Relaxed structures: SrAg2GeSi

In SrAg2GeSi, one Si atom in 5 was replaced by Al or As. All runs used one cell of 25 atoms, in which the atoms and the lattice relaxed.

SrAg2GeSi (I4mm), relaxed in r2SCAN+SOC:
{"group": "I4mm", "cell": {"a": 4.416, "c": 10.655}, "sites": [["Ag", "4b", 0, 0.5, 0.2538], ["Ge", "2a", 0, 0, 0.608], ["Si", "2a", 0, 0, 0.384], ["Sr", "2a", 0, 0, 0.0004]]}

SrAg2GeSi (I4mm), relaxed in HSE06:
{"group": "I4mm", "cell": {"a": 4.43, "c": 10.684}, "sites": [["Ag", "4b", 0, 0.5, 0.2536], ["Ge", "2a", 0, 0, 0.6078], ["Si", "2a", 0, 0, 0.3852], ["Sr", "2a", 0, 0, 0.9999]]}

SrAg2GeSi (I4mm), relaxed in HSE03:
{"group": "I4mm", "cell": {"a": 4.435, "c": 10.692}, "sites": [["Ag", "4b", 0, 0.5, 0.2536], ["Ge", "2a", 0, 0, 0.6079], ["Si", "2a", 0, 0, 0.3849], ["Sr", "2a", 0, 0, 0.9999]]}

Al substituting for Si in SrAg2GeSi (I4mm), 1 in 5, relaxed in r2SCAN:
{"group": "I4", "cell": {"a": 9.936, "c": 10.628}, "sites": [["Ag", "4b", 0, 0.5, 0.2445], ["Ag", "8c", 0.0985, 0.8024, 0.2455], ["Ag", "8c", 0.103, 0.7947, 0.7491], ["Al", "2a", 0, 0, 0.6263], ["Ge", "2a", 0, 0, 0.3932], ["Ge", "8c", 0.1006, 0.3003, 0.8897], ["Si", "8c", 0.0999, 0.2993, 0.1151], ["Sr", "2a", 0, 0, 0.997], ["Sr", "8c", 0.1001, 0.3021, 0.4992]]}

Al substituting for Si in SrAg2GeSi (I4mm), 1 in 5, relaxed in PBEsol:
{"group": "I4", "cell": {"a": 9.834, "c": 10.514}, "sites": [["Ag", "4b", 0, 0.5, 0.2447], ["Ag", "8c", 0.0989, 0.8021, 0.2455], ["Ag", "8c", 0.1031, 0.7943, 0.7495], ["Al", "2a", 0, 0, 0.6271], ["Ge", "2a", 0, 0, 0.3908], ["Ge", "8c", 0.1006, 0.3004, 0.8879], ["Si", "8c", 0.0996, 0.2993, 0.1167], ["Sr", "2a", 0, 0, 0.9972], ["Sr", "8c", 0.1, 0.302, 0.4993]]}

Al substituting for Si in SrAg2GeSi (I4mm), 1 in 5, relaxed in r2SCAN+SOC:
{"group": "I4", "cell": {"a": 9.934, "c": 10.623}, "sites": [["Ag", "4b", 0, 0.5, 0.2445], ["Ag", "8c", 0.0985, 0.8024, 0.2455], ["Ag", "8c", 0.1031, 0.7947, 0.7491], ["Al", "2a", 0, 0, 0.6264], ["Ge", "2a", 0, 0, 0.3931], ["Ge", "8c", 0.1005, 0.3003, 0.8896], ["Si", "8c", 0.0999, 0.2993, 0.1152], ["Sr", "2a", 0, 0, 0.997], ["Sr", "8c", 0.1001, 0.3021, 0.4992]]}

Al substituting for Si in SrAg2GeSi (I4mm), 1 in 5, relaxed in HSE06:
{"group": "I4", "cell": {"a": 9.975, "c": 10.645}, "sites": [["Ag", "4b", 0, 0.5, 0.2446], ["Ag", "8c", 0.0984, 0.8023, 0.2458], ["Ag", "8c", 0.1036, 0.7941, 0.7497], ["Al", "2a", 0, 0, 0.626], ["Ge", "2a", 0, 0, 0.3937], ["Ge", "8c", 0.1004, 0.3003, 0.8895], ["Si", "8c", 0.0999, 0.2992, 0.1139], ["Sr", "2a", 0, 0, 0.9974], ["Sr", "8c", 0.1001, 0.3023, 0.4995]]}

As substituting for Si in SrAg2GeSi (I4mm), 1 in 5, relaxed in r2SCAN:
{"group": "I4", "cell": {"a": 9.886, "c": 10.751}, "sites": [["Ag", "4b", 0, 0.5, 0.2457], ["Ag", "8c", 0.1023, 0.7964, 0.2438], ["Ag", "8c", 0.1047, 0.791, 0.7528], ["As", "2a", 0, 0, 0.6099], ["Ge", "2a", 0, 0, 0.3786], ["Ge", "8c", 0.0996, 0.3006, 0.8931], ["Si", "8c", 0.0976, 0.2993, 0.1147], ["Sr", "2a", 0, 0, 0.0001], ["Sr", "8c", 0.0985, 0.2971, 0.5006]]}

As substituting for Si in SrAg2GeSi (I4mm), 1 in 5, relaxed in PBEsol:
{"group": "I4", "cell": {"a": 9.781, "c": 10.624}, "sites": [["Ag", "4b", 0, 0.5, 0.2461], ["Ag", "8c", 0.1025, 0.796, 0.2441], ["Ag", "8c", 0.1037, 0.7933, 0.752], ["As", "2a", 0, 0, 0.6114], ["Ge", "2a", 0, 0, 0.3767], ["Ge", "8c", 0.0993, 0.3005, 0.8917], ["Si", "8c", 0.0982, 0.2997, 0.1167], ["Sr", "2a", 0, 0, 0.0009], ["Sr", "8c", 0.0988, 0.2975, 0.5002]]}

As substituting for Si in SrAg2GeSi (I4mm), 1 in 5, relaxed in r2SCAN+SOC:
{"group": "I4", "cell": {"a": 9.882, "c": 10.749}, "sites": [["Ag", "4b", 0, 0.5, 0.2457], ["Ag", "8c", 0.1024, 0.7964, 0.2438], ["Ag", "8c", 0.1047, 0.791, 0.7528], ["As", "2a", 0, 0, 0.6099], ["Ge", "2a", 0, 0, 0.3786], ["Ge", "8c", 0.0995, 0.3006, 0.8931], ["Si", "8c", 0.0976, 0.2993, 0.1147], ["Sr", "2a", 0, 0, 0.0001], ["Sr", "8c", 0.0985, 0.2971, 0.5006]]}

As substituting for Si in SrAg2GeSi (I4mm), 1 in 5, relaxed in HSE06:
{"group": "I4", "cell": {"a": 9.913, "c": 10.776}, "sites": [["Ag", "4b", 0, 0.5, 0.2461], ["Ag", "8c", 0.1022, 0.7965, 0.2444], ["Ag", "8c", 0.1038, 0.7928, 0.7522], ["As", "2a", 0, 0, 0.6087], ["Ge", "2a", 0, 0, 0.379], ["Ge", "8c", 0.0997, 0.3006, 0.8934], ["Si", "8c", 0.0979, 0.2994, 0.1139], ["Sr", "2a", 0, 0, 0.0011], ["Sr", "8c", 0.0987, 0.2975, 0.5008]]}

As substituting for Si in SrAg2GeSi (I4mm), 1 in 5, relaxed in HSE03:
{"group": "I4", "cell": {"a": 9.924, "c": 10.783}, "sites": [["Ag", "4b", 0, 0.5, 0.2461], ["Ag", "8c", 0.1022, 0.7965, 0.2443], ["Ag", "8c", 0.1039, 0.7927, 0.7522], ["As", "2a", 0, 0, 0.6088], ["Ge", "2a", 0, 0, 0.3789], ["Ge", "8c", 0.0997, 0.3006, 0.8934], ["Si", "8c", 0.0979, 0.2994, 0.1142], ["Sr", "2a", 0, 0, 0.0011], ["Sr", "8c", 0.0987, 0.2975, 0.5008]]}
